Relaxed structures: Ba2Cu2AsSbF2

In Ba2Cu2AsSbF2, every As atom was replaced by P or Bi. Each began in the structure of Ba2Cu2AsSbF2, and the atoms and the lattice relaxed within its symmetry.

Ba2Cu2PSbF2 (P4mm), relaxed in PBEsol (GPAW):
{"group": "P4mm", "cell": {"a": 4.213, "c": 9.297}, "sites": [["Ba", "1a", 0, 0, 0.9864], ["Ba", "1b", 0.5, 0.5, 0.3214], ["Cu", "2c", 0, 0.5, 0.6917], ["F", "2c", 0, 0.5, 0.1575], ["P", "1b", 0.5, 0.5, 0.8028], ["Sb", "1a", 0, 0, 0.5279]]}

Ba2Cu2BiSbF2 (P4mm), relaxed in PBEsol (GPAW):
{"group": "P4mm", "cell": {"a": 4.486, "c": 8.978}, "sites": [["Ba", "1a", 0, 0, 0.0133], ["Ba", "1b", 0.5, 0.5, 0.3312], ["Bi", "1b", 0.5, 0.5, 0.8194], ["Cu", "2c", 0, 0.5, 0.6587], ["F", "2c", 0, 0.5, 0.1689], ["Sb", "1a", 0, 0, 0.5178]]}

Ba2Cu2PSbF2 (P4mm), held on the lattice of Ba2Cu2AsSbF2, relaxed in r2SCAN (VASP):
{"group": "P4mm", "cell": {"a": 4.327, "c": 9.26}, "sites": [["Ba", "1a", 0, 0, 0.9896], ["Ba", "1b", 0.5, 0.5, 0.3206], ["Cu", "2c", 0, 0.5, 0.691], ["F", "2c", 0, 0.5, 0.1579], ["P", "1b", 0.5, 0.5, 0.7997], ["Sb", "1a", 0, 0, 0.5294]]}

Ba2Cu2PSbF2 (P4mm), held on the lattice of Ba2Cu2AsSbF2, relaxed in PBEsol (GPAW):
{"group": "P4mm", "cell": {"a": 4.31, "c": 9.082}, "sites": [["Ba", "1a", 0, 0, 0.989], ["Ba", "1b", 0.5, 0.5, 0.3241], ["Cu", "2c", 0, 0.5, 0.6897], ["F", "2c", 0, 0.5, 0.1587], ["P", "1b", 0.5, 0.5, 0.7995], ["Sb", "1a", 0, 0, 0.5275]]}
